Relaxed structures: CoWP

Shear strain was applied to CoWP between [010] and [001]. The strain is the decrease of the right angle between them, in hundredths of a radian. Indices refer to the conventional cell of the ordered crystal (Pnma). Only the atoms relaxed in the strained cells.

CoWP (Pnma), relaxed in WC (SIESTA):
{"group": "Pnma", "cell": {"a": 5.753, "b": 3.734, "c": 6.703}, "sites": [["Co", "4c", 0.1414, 0.75, 0.9308], ["P", "4c", 0.2324, 0.25, 0.1203], ["W", "4c", 0.0315, 0.75, 0.3302]]}

CoWP (Pnma), +1.2% shear strain between [010] and [001], relaxed in r2SCAN (VASP):
{"group": "P2_1/c", "cell": {"a": 3.73, "b": 5.756, "c": 7.617, "beta": 118.63}, "sites": [["Co", "4e", 0.3196, 0.6399, 0.5691], ["P", "4e", 0.3709, 0.2318, 0.1211], ["W", "4e", 0.0818, 0.0333, 0.3319]]}

CoWP (Pnma), +1.2% shear strain between [010] and [001], relaxed in PBEsol (VASP):
{"group": "P2_1/c", "cell": {"a": 3.711, "b": 5.738, "c": 7.606, "beta": 118.51}, "sites": [["Co", "4e", 0.3198, 0.642, 0.5692], ["P", "4e", 0.3702, 0.2312, 0.1205], ["W", "4e", 0.0801, 0.0312, 0.3304]]}

CoWP (Pnma), +1.2% shear strain between [010] and [001], relaxed in WC (SIESTA):
{"group": "P2_1/c", "cell": {"a": 3.734, "b": 5.753, "c": 7.634, "beta": 118.59}, "sites": [["Co", "4e", 0.32, 0.6414, 0.5692], ["P", "4e", 0.3698, 0.2324, 0.1203], ["W", "4e", 0.0799, 0.0315, 0.3302]]}

CoWP (Pnma), +2.4% shear strain between [010] and [001], relaxed in r2SCAN (VASP):
{"group": "P2_1/c", "cell": {"a": 3.73, "b": 5.756, "c": 7.578, "beta": 118.11}, "sites": [["Co", "4e", 0.3201, 0.64, 0.5691], ["P", "4e", 0.3708, 0.2317, 0.1211], ["W", "4e", 0.0816, 0.0332, 0.3319]]}

CoWP (Pnma), +2.4% shear strain between [010] and [001], relaxed in PBEsol (VASP):
{"group": "P2_1/c", "cell": {"a": 3.712, "b": 5.738, "c": 7.567, "beta": 117.99}, "sites": [["Co", "4e", 0.3204, 0.6422, 0.5692], ["P", "4e", 0.3699, 0.2311, 0.1205], ["W", "4e", 0.0799, 0.0311, 0.3304]]}

CoWP (Pnma), +2.4% shear strain between [010] and [001], relaxed in WC (SIESTA):
{"group": "P2_1/c", "cell": {"a": 3.734, "b": 5.753, "c": 7.595, "beta": 118.07}, "sites": [["Co", "4e", 0.3205, 0.6416, 0.5692], ["P", "4e", 0.3694, 0.2323, 0.1203], ["W", "4e", 0.0798, 0.0315, 0.3302]]}

CoWP (Pnma), +3.6% shear strain between [010] and [001], relaxed in r2SCAN (VASP):
{"group": "P2_1/c", "cell": {"a": 3.731, "b": 5.756, "c": 7.539, "beta": 117.58}, "sites": [["Co", "4e", 0.3206, 0.6402, 0.5691], ["P", "4e", 0.3706, 0.2316, 0.1211], ["W", "4e", 0.0815, 0.0331, 0.3319]]}

CoWP (Pnma), +3.6% shear strain between [010] and [001], relaxed in PBEsol (VASP):
{"group": "P2_1/c", "cell": {"a": 3.712, "b": 5.738, "c": 7.529, "beta": 117.46}, "sites": [["Co", "4e", 0.321, 0.6424, 0.5693], ["P", "4e", 0.3695, 0.231, 0.1205], ["W", "4e", 0.0797, 0.031, 0.3304]]}

CoWP (Pnma), +3.6% shear strain between [010] and [001], relaxed in WC (SIESTA):
{"group": "P2_1/c", "cell": {"a": 3.735, "b": 5.753, "c": 7.556, "beta": 117.54}, "sites": [["Co", "4e", 0.3208, 0.6418, 0.5692], ["P", "4e", 0.3691, 0.2321, 0.1203], ["W", "4e", 0.0798, 0.0314, 0.3303]]}
